Zn5SSe2Te2 (Cm)

The starting structure is that of ZnSe (F-43m), with 2/5 of the Se replaced by Te and 1/5 of the Se replaced by S in one ordered arrangement.

Method
We optimised the atoms and lattice with plane-wave PBE in VASP, keeping the symmetry. We then ran the hybrid HSE06@PBE (GPAW) and GLLB-SC (GPAW) on the result. For comparison we relaxed it with the machine-learned potential PET-OMat-S.

Computing times, on virtual CPUs of a shared server
Method | k-points | One run
PBE (VASP) | 7×7×7 | not given
GLLB-SC (GPAW) | 7×7×7 | 10 min on 4 CPUs
HSE06@PBE (GPAW) | 4×4×4 | 27 min on 8 CPUs
PET-OMat-S | n/a | under 1 s on 1 CPU
One run is the wall time to compute the 10-atom cell from scratch, at fixed geometry with those k-points, plus any analysis of its bands, orbitals and charges, which differs between methods.

Spin-orbit coupling is left out of the properties listed below, though the crystal holds Te. The formation energy's elemental references include the S8 molecule.

Structure
The crystal is monoclinic (Cm). Its primitive cell in extended XYZ format, in Å:
10
Lattice="0 -4.1499 0 -6.8598 2.075 0.0139 -1.8529 2.075 -8.8106" pbc="T T T"
S -5.594 -2.075 -2.096
Zn -0.028 0 -0.101
Zn -5.677 2.075 -7.146
Zn -2.359 0 -5.428
Zn -6.098 0 -3.262
Zn -3.26 -2.075 -1.667
Se -2.53 0 -0.457
Se -8.12 2.075 -7.632
Te -4.987 0 -5.686
Te -1.807 -2.075 -3.903

Properties
Property | Method and value
Band gap (eV) | PBE gives 0.89, HSE06@PBE gives 1.71, GLLB-SC gives 1.63
Formation energy (eV/atom) | PBE gives −0.601, PET-OMat-S gives −0.612
Volume per atom (Å³) | PBE gives 25.09, PET-OMat-S gives 25.13
Bulk modulus (GPa) | PET-OMat-S gives 51
Harmonic-mean electron mass (m_e) | PBE gives 0.093, GLLB-SC gives 0.115

In PBE the gap is direct; the valence edge is mainly Te p. The force field Stillinger-Weber disagrees on the bulk modulus, giving 82 GPa.

Stability
At 0 K, PET-OMat-S finds no imaginary vibration in a supercell of 80 atoms.